Relaxed structures: Lu2Ru2O7

In Lu2Ru2O7, one Ru atom in 8 was replaced by Mo or Pb. All runs used one cell of 44 atoms, in which the atoms and the lattice relaxed.

Lu2Ru2O7 (Fd-3m), spin-polarized, relaxed in r2SCAN:
{"group": "Fd-3m", "origin": 2, "cell": {"a": 10.055}, "sites": [["Lu", "16c", 0, 0, 0], ["O", "8a", 0.125, 0.125, 0.125], ["O", "48f", 0.0897, 0.375, 0.875], ["Ru", "16d", 0, 0, 0.5]]}

Lu2Ru2O7 (Fd-3m), spin-polarized, relaxed in r2SCAN+rVV10:
{"group": "Fd-3m", "origin": 2, "cell": {"a": 10.027}, "sites": [["Lu", "16c", 0, 0, 0], ["O", "8a", 0.125, 0.125, 0.125], ["O", "48f", 0.09, 0.375, 0.875], ["Ru", "16d", 0, 0, 0.5]]}

Mo substituting for Ru in Lu2Ru2O7 (Fd-3m), 1 in 8, spin-polarized, relaxed in PBEsol:
{"group": "P2/m", "cell": {"a": 7.124, "b": 7.036, "c": 10.031, "beta": 90.37}, "sites": [["Lu", "1a", 0, 0, 0], ["Lu", "1d", 0.5, 0, 0], ["Lu", "1f", 0, 0.5, 0.5], ["Lu", "1h", 0.5, 0.5, 0.5], ["Lu", "4o", 0.2569, 0.2534, 0.7555], ["Mo", "1c", 0, 0, 0.5], ["O", "2m", 0.2466, 0, 0.586], ["O", "2m", 0.2486, 0, 0.8753], ["O", "2m", 0.2548, 0, 0.1588], ["O", "2n", 0.2446, 0.5, 0.6252], ["O", "2n", 0.2485, 0.5, 0.3421], ["O", "2n", 0.2494, 0.5, 0.9106], ["O", "4o", 0.0353, 0.2858, 0.1267], ["O", "4o", 0.0576, 0.2012, 0.3791], ["O", "4o", 0.4702, 0.2843, 0.1249], ["O", "4o", 0.4711, 0.2159, 0.3729], ["Ru", "1b", 0, 0.5, 0], ["Ru", "1e", 0.5, 0.5, 0], ["Ru", "1g", 0.5, 0, 0.5], ["Ru", "4o", 0.2559, 0.2534, 0.246]]}

Mo substituting for Ru in Lu2Ru2O7 (Fd-3m), 1 in 8, spin-polarized, relaxed in r2SCAN+rVV10:
{"group": "P2/m", "cell": {"a": 7.117, "b": 7.08, "c": 10.039, "beta": 90.4}, "sites": [["Lu", "1a", 0, 0, 0], ["Lu", "1d", 0.5, 0, 0], ["Lu", "1f", 0, 0.5, 0.5], ["Lu", "1h", 0.5, 0.5, 0.5], ["Lu", "4o", 0.2513, 0.2531, 0.7535], ["Mo", "1c", 0, 0, 0.5], ["O", "2m", 0.2476, 0, 0.5854], ["O", "2m", 0.249, 0, 0.8742], ["O", "2m", 0.2519, 0, 0.158], ["O", "2n", 0.2483, 0.5, 0.6246], ["O", "2n", 0.2488, 0.5, 0.3405], ["O", "2n", 0.2496, 0.5, 0.9094], ["O", "4o", 0.035, 0.2849, 0.1258], ["O", "4o", 0.0404, 0.2101, 0.3761], ["O", "4o", 0.4671, 0.2847, 0.125], ["O", "4o", 0.4692, 0.2155, 0.3741], ["Ru", "1b", 0, 0.5, 0], ["Ru", "1e", 0.5, 0.5, 0], ["Ru", "1g", 0.5, 0, 0.5], ["Ru", "4o", 0.254, 0.2504, 0.2482]]}

Pb substituting for Ru in Lu2Ru2O7 (Fd-3m), 1 in 8, spin-polarized, relaxed in r2SCAN:
{"group": "P2/m", "cell": {"a": 7.145, "b": 7.167, "c": 10.118, "beta": 90.17}, "sites": [["Lu", "1b", 0, 0.5, 0], ["Lu", "1c", 0, 0, 0.5], ["Lu", "1e", 0.5, 0.5, 0], ["Lu", "1g", 0.5, 0, 0.5], ["Lu", "4o", 0.2541, 0.2526, 0.7469], ["O", "2m", 0.2492, 0, 0.3397], ["O", "2m", 0.2503, 0, 0.6241], ["O", "2m", 0.2636, 0, 0.8998], ["O", "2n", 0.2512, 0.5, 0.589], ["O", "2n", 0.2522, 0.5, 0.8747], ["O", "2n", 0.2571, 0.5, 0.1646], ["O", "4o", 0.0321, 0.2299, 0.1317], ["O", "4o", 0.0367, 0.2859, 0.3778], ["O", "4o", 0.4577, 0.2154, 0.1237], ["O", "4o", 0.4652, 0.2846, 0.3756], ["Pb", "1a", 0, 0, 0], ["Ru", "1d", 0.5, 0, 0], ["Ru", "1f", 0, 0.5, 0.5], ["Ru", "1h", 0.5, 0.5, 0.5], ["Ru", "4o", 0.25, 0.2529, 0.2529]]}

Pb substituting for Ru in Lu2Ru2O7 (Fd-3m), 1 in 8, spin-polarized, relaxed in PBEsol (doubtful):
{"group": "P2/m", "cell": {"a": 7.118, "b": 7.125, "c": 10.072, "beta": 90.08}, "sites": [["Lu", "1b", 0, 0.5, 0], ["Lu", "1c", 0, 0, 0.5], ["Lu", "1e", 0.5, 0.5, 0], ["Lu", "1g", 0.5, 0, 0.5], ["Lu", "4o", 0.2567, 0.2511, 0.7489], ["O", "2m", 0.2461, 0, 0.336], ["O", "2m", 0.2484, 0, 0.623], ["O", "2m", 0.2646, 0, 0.897], ["O", "2n", 0.2503, 0.5, 0.5853], ["O", "2n", 0.2536, 0.5, 0.8739], ["O", "2n", 0.2567, 0.5, 0.1628], ["O", "4o", 0.0305, 0.2321, 0.1333], ["O", "4o", 0.0455, 0.2897, 0.3797], ["O", "4o", 0.4567, 0.215, 0.1232], ["O", "4o", 0.4667, 0.2829, 0.3759], ["Pb", "1a", 0, 0, 0], ["Ru", "1d", 0.5, 0, 0], ["Ru", "1f", 0, 0.5, 0.5], ["Ru", "1h", 0.5, 0.5, 0.5], ["Ru", "4o", 0.2511, 0.2559, 0.2549]]}

Pb substituting for Ru in Lu2Ru2O7 (Fd-3m), 1 in 8, spin-polarized, relaxed in r2SCAN+rVV10:
{"group": "P2/m", "cell": {"a": 7.124, "b": 7.147, "c": 10.089, "beta": 90.19}, "sites": [["Lu", "1b", 0, 0.5, 0], ["Lu", "1c", 0, 0, 0.5], ["Lu", "1e", 0.5, 0.5, 0], ["Lu", "1g", 0.5, 0, 0.5], ["Lu", "4o", 0.2541, 0.2525, 0.7469], ["O", "2m", 0.2491, 0, 0.34], ["O", "2m", 0.2503, 0, 0.6241], ["O", "2m", 0.2635, 0, 0.8994], ["O", "2n", 0.2512, 0.5, 0.5891], ["O", "2n", 0.2522, 0.5, 0.8747], ["O", "2n", 0.257, 0.5, 0.1642], ["O", "4o", 0.0317, 0.2301, 0.1317], ["O", "4o", 0.0363, 0.2856, 0.3778], ["O", "4o", 0.458, 0.2157, 0.1236], ["O", "4o", 0.4654, 0.2843, 0.3757], ["Pb", "1a", 0, 0, 0], ["Ru", "1d", 0.5, 0, 0], ["Ru", "1f", 0, 0.5, 0.5], ["Ru", "1h", 0.5, 0.5, 0.5], ["Ru", "4o", 0.25, 0.2528, 0.253]]}
